Computed properties of Pb4Hg2Se4TeS (Cm)

Pb4Hg2Se4TeS was built from Cd2HgSe2Te (Cm; itself made from CdSe by substitution) by replacing 50% of the Te by S in an ordered pattern, then replacing Cd by Pb.

Method
r2SCAN: meta-GGA DFT (our DFT code), gave the structure
HSE06: hybrid DFT (our DFT code), relaxed for itself
PBEsol: plane-wave DFT (our DFT code), relaxed for itself

Computing times, on virtual CPUs of a shared AMD EPYC server
Method | k-points | One run
r2SCAN (our DFT code) | 6×6×3 | 1.9 min on 2 CPUs
PBEsol (our DFT code) | 6×6×3 | 2.8 min on 1 CPU
r2SCAN+rVV10 (our DFT code) | 6×6×3 | 95 s on 2 CPUs
HSE06 (our DFT code) | 4×4×2 | 1.7 min on 4 CPUs
HSE12 (our DFT code) | 4×4×2 | 2 min on 4 CPUs
One run is the wall time to compute the 12-atom cell from scratch, at fixed geometry with those k-points, plus any analysis of its bands, orbitals and charges, which differs between methods. Semilocal runs correct the energies, forces and stresses of HSE06 (our DFT code) and HSE12 (our DFT code) for a coarse k-mesh, and a single run's time leaves them out.

The cell's proportions changed by 35% as it relaxed. A machine-learned potential finds that this structure, once disturbed, distorts and gains at least 38 meV per atom. Spin-orbit coupling is left out of the properties listed below, though the crystal holds Hg, Pb and Te. The formation energy's elemental references include the S8 molecule. The HSE06 k-mesh is coarse, which can put its gap about 0.05 eV off.

Properties
Method | Band gap (eV) | Formation energy (eV/atom) | Volume per atom (Å³) | Harmonic-mean electron mass (m_e)
r2SCAN | 0.20 | −0.394 | 34.21 | n/a
HSE06 | 0.59 | −0.373 | 34.34 | 0.243
PBEsol | 0.00 | −0.282 | 32.91 | n/a

r2SCAN-L in the program VASP has no result, as it failed a test of convergence.

Stability
At 0 K, r2SCAN finds no imaginary vibration at the zone centre, though PBEsol finds almost no stiffness against one strain.

Structure
The crystal is monoclinic (Cm). Its primitive cell in POSCAR format:
Pb4Hg2Se4TeS
1.0
0 -4.6952 0
-7.6554 2.3476 -0.9429
1.446 0 -11.2425
Se Pb S Te Hg
4 4 1 1 2
Direct
0.2507 0.5014 0.4238
0.9652 0.9304 0.3767
0.9025 0.805 0.7185
0.3208 0.6416 0.0118
0.4052 0.8105 0.2548
0.0724 0.1449 0.5887
0.4627 0.9254 0.8556
0.742 0.484 0.9104
0.6348 0.2695 0.6957
0.6013 0.2026 0.1149
0.7695 0.5389 0.548
0.1211 0.2422 0.2529